Monoclinic Co2Ni8Zn from first principles

The starting structure is a calculated one from the Alexandria database (agm005956583).

Method
The geometry is from PBEsol (420 eV cutoff) under symmetry constraints. Single-point runs followed with the hybrid HSE06. Values from the machine-learned potential PET-OMat-S follow a separate relaxation.

Computing times, on virtual CPUs of a shared AMD EPYC server
Method | k-points | One run
PBEsol | 8×6×8 | 91 s on 2 CPUs
r2SCAN | 8×6×8 | 91 s on 2 CPUs
HSE06 | 8×6×8 | 7.8 min on 16 CPUs
HISS | 8×6×8 | 4.7 min on 16 CPUs
PET-OMat-S | n/a | under 1 s on 1 CPU
PBEsol+DMFT (w2dynamics) | 10×6×10 | not given
One run is the wall time to compute the 11-atom cell from scratch, at fixed geometry with those k-points, plus any analysis of its bands, orbitals and charges, which differs between methods. DMFT's k-points and times are for primitive cells, which can have fewer atoms, and one run covers its bands and all the iterations of its loop.

HSE06 tends to make a metal's bands too wide and its moments too large, so a GGA is often nearer to measurement. The density of states is a broadened average over interpolated bands, and can be 20% or more from the value at the Fermi level itself. The spins were started parallel, and another order may lie lower.

Structure
data_Co2Ni8Zn
_symmetry_space_group_name_H-M 'C2/m'
_symmetry_Int_Tables_number 12
_cell_length_a 12.585
_cell_length_b 3.479
_cell_length_c 5.497
_cell_angle_alpha 90
_cell_angle_beta 104.9
_cell_angle_gamma 90
loop_
_atom_site_label
_atom_site_fract_x
_atom_site_fract_y
_atom_site_fract_z
Co1 0.2716 0 0.3645
Ni1 0.0926 0 0.4598
Ni2 0.8163 0 0.0894
Ni3 0.639 0 0.1881
Ni4 0.4525 0 0.277
Zn1 0 0 0

Properties
Property | Method and value
Formation energy (eV/atom) | PBEsol gives −0.046, PET-OMat-S gives −0.042
Spin moment per atom (μB) | PBEsol gives 0.69, HSE06 gives 0.89
Volume per atom (Å³) | PBEsol gives 10.57, PET-OMat-S gives 11.00
Bulk modulus (GPa) | PBEsol gives 220, PET-OMat-S gives 186
Density of states within 0.4 eV of E_F (states/eV per atom) | PBEsol gives 1.20, HSE06 gives 0.31
Shear modulus (GPa) | PBEsol gives 104, PET-OMat-S gives 87

It has no band gap in PBEsol, and the states at the Fermi level are mainly Ni d and Co d. It has none in HSE06 or HISS either. Dynamical mean-field theory (PBEsol+DMFT in w2dynamics; U = 7.3 eV and J = 0.88 eV on Co d; U = 8.5 eV and J = 0.93 eV on Ni d) describes the paramagnet at 600 K. Such results depend on U and J. The paramagnet is a metal whose quasiparticles are damped, so its mass enhancement is rough. It has a mass enhancement of 2.5 and unscreened d moments of up to 1.2 μB.

Stability
At 0 K, PBEsol finds no imaginary vibration at the zone centre.